Relaxed structures: Ti2O3

Biaxial strain was applied to Ti2O3 in the (0001) plane. Positive strain is tensile. The atoms and the rest of the lattice relaxed, so that the only stress is the imposed one.

Ti2O3 (R-3c), +1% biaxial strain in the (0001) plane, relaxed in PBEsol (VASP):
{"group": "R-3c", "cell": {"a": 5.095, "c": 13.744}, "sites": [["O", "18e", 0, 0.3113, 0.75], ["Ti", "12c", 0, 0, 0.1541]]}

Ti2O3 (R-3c), +2% biaxial strain in the (0001) plane, relaxed in PBEsol (VASP):
{"group": "R-3c", "cell": {"a": 5.145, "c": 13.598}, "sites": [["O", "18e", 0, 0.311, 0.75], ["Ti", "12c", 0, 0, 0.1537]]}

Ti2O3 (R-3c), +3% biaxial strain in the (0001) plane, relaxed in PBEsol (VASP):
{"group": "R-3c", "cell": {"a": 5.196, "c": 13.451}, "sites": [["O", "18e", 0, 0.3107, 0.25], ["Ti", "12c", 0, 0, 0.1534]]}

Ti2O3 (R-3c), +3% biaxial strain in the (0001) plane, other dimensions held, relaxed in PBEsol (VASP):
{"group": "R-3c", "cell": {"a": 5.196, "c": 13.888}, "sites": [["O", "18e", 0, 0.3093, 0.25], ["Ti", "12c", 0, 0, 0.1546]]}
